Computed properties of Rb2Pb2S3 (C2/m)

This crystal was built from Na2Pb2S3 (C2/m) by replacing Na by K, then replacing K by Rb.

How was it computed?
r2SCAN: meta-GGA DFT (our DFT code), gave the structure
HSE06: hybrid DFT (VASP), relaxed for itself
PBEsol: plane-wave DFT (our DFT code), relaxed for itself

Computing times, on virtual CPUs of a shared AMD EPYC server
Method | k-points | One run
r2SCAN (our DFT code) | 7×7×4 | 62 s on 1 CPU
PBEsol (our DFT code) | 7×7×4 | 36 s on 1 CPU
r2SCAN+SOC (our DFT code) | 7×7×4 | 76 s on 2 CPUs
HISS (our DFT code) | 4×4×2 | 53 s on 1 CPU
HSE06 (VASP) | 4×4×2 | not given
One run is the wall time to compute the 7-atom cell from scratch, at fixed geometry with those k-points, plus any analysis of its bands, orbitals and charges, which differs between methods. Semilocal runs correct the energies, forces and stresses of HISS (our DFT code) and HSE06 (VASP) for a coarse k-mesh, and a single run's time leaves them out.

A machine-learned potential finds that this structure, once disturbed, distorts and gains at least 15 meV per atom. Spin-orbit coupling is left out of the properties listed below, though the crystal holds Pb. The formation energy's elemental references include the S8 molecule. The HSE06 k-mesh is coarse, which can put its gap about 0.05 eV off.

Where are the atoms?
The crystal is monoclinic, C2/m (No. 12), with a = 14.289 Å, b = 4.386 Å, c = 7.734 Å, β = 100.6°. Its sites are Rb 4i (0.1273, 0, 0.382); S 2a (0, 0, 0), 4i (0.7480, 0, 0.215); Pb 4i (0.3708, 0, 0.088).

What is known of its stability?
At 0 K, r2SCAN finds it unstable, with imaginary vibration at the zone centre (down to 32i cm⁻¹), though PBEsol finds no imaginary vibration at the zone centre.

What does the calculation predict?
Band gap (eV): r2SCAN gives 1.50, HSE06 gives 1.91, PBEsol gives 1.22
Formation energy (eV/atom): r2SCAN gives −0.923, HSE06 gives −0.783, PBEsol gives −0.759
Volume per atom (Å³): r2SCAN gives 34.03, HSE06 gives 34.92, PBEsol gives 33.52
Bulk modulus (GPa): PBEsol gives 15
Harmonic-mean electron mass (m_e): r2SCAN gives 0.817, PBEsol gives 0.792

In r2SCAN the gap is indirect; the valence edge is mainly S p. Local-orbital LDA in the program CP2K disagrees on the volume per atom, giving 29.76 Å³. r2SCAN+SOC in our DFT code disagrees on the harmonic-mean electron mass, giving 0.522 m_e.